Relaxed structures: AlGaAs2

The Al and Ga atoms of AlGaAs2 were arranged in different patterns on the sites that they share. All patterns used one cell of 16 atoms with 8 of these sites, and the atoms and the lattice relaxed.

AlGaAs2 (Cm), relaxed in PBEsol (GPAW):
{"group": "Cm", "cell": {"a": 6.947, "b": 4.011, "c": 6.601, "beta": 90.0}, "sites": [["Al", "2a", 0.3333, 0, 0.0012], ["As", "2a", 0.1666, 0.5, 0.1248], ["As", "2a", 0.3334, 0, 0.6268], ["Ga", "2a", 0.1667, 0.5, 0.4992]]}
